Computed properties of NbPt3S3Se5 (P3m1)

NbPt3S3Se5 was modelled from VPt3S3Se5 (P3m1; itself made from PtSe2 by substitution) by replacing V by Nb.

rVV10: plane-wave DFT (our DFT code), gave the structure
HSE06+D3(BJ): hybrid DFT (our DFT code), relaxed for itself
r2SCAN+D3(BJ): meta-GGA DFT (our DFT code), relaxed for itself

Computing times, on virtual CPUs of a shared AMD EPYC server
Method | k-points | One run
rVV10 (our DFT code) | 11×11×2 | 82 s on 1 CPU
r2SCAN+D3(BJ) (our DFT code) | 11×11×2 | 74 s on 1 CPU
MS0 (VASP) | 11×11×2 | not given
HSE06+D3(BJ) (our DFT code) | 10×10×2 | 93 s on 8 CPUs
HSE06+D3(BJ) (VASP) | 10×10×2 | not given
One run is the wall time to compute the 12-atom cell from scratch, at fixed geometry with those k-points, plus any analysis of its bands, orbitals and charges, which differs between methods. HSE06+D3(BJ) (VASP) takes its exact exchange from every second k-point along each axis.

The formation energy's elemental references include the S8 molecule. HSE06+D3(BJ) (our DFT code): In tests on layered crystals, this functional made a layer's own lattice about 1% too small, and put the layers about 3% too close. HSE06+D3(BJ) tends to make a metal's bands too wide and its moments too large, so a GGA is often nearer to measurement. The density of states is a broadened average over interpolated bands, and can be 20% or more from the value at the Fermi level itself. The geometry comes from the rVV10 functional, which tends to make lattice constants too large, by up to about 3%.

Property | rVV10 | HSE06+D3(BJ) | r2SCAN+D3(BJ)
Formation energy (eV/atom) | −0.479 | −0.577 | −0.581
Volume per atom (Å³) | 21.41 | 18.98 | 20.73
Bulk modulus (GPa) | 47 | n/a | 45
Density of states within 0.4 eV of E_F (states/eV per atom) | 0.35 | 0.21 | 0.29
Shear modulus (GPa) | 28 | n/a | 29
Highest phonon at Γ (cm⁻¹) | 304 | n/a | 331

It has no band gap in rVV10. It has none in HSE06+D3(BJ) either.

At 0 K, rVV10 finds no imaginary vibration at the zone centre.

The crystal is trigonal (P3m1). Its primitive cell in fractional coordinates:
a, b, c = 3.675, 3.675, 21.971 Å; α, β, γ = 90°, 90°, 120°
S 0.3333 0.6667 0.0542
S 0.6667 0.3333 0.449
S 0.6667 0.3333 0.6868
Nb 0 0 0.2515
Se 0.6667 0.3333 0.1779
Se 0.3333 0.6667 0.3251
Se 0.3333 0.6667 0.5679
Se 0.6667 0.3333 0.935
Se 0.3333 0.6667 0.8061
Pt 0 0 0.9976
Pt 0 0 0.5056
Pt 0 0 0.7433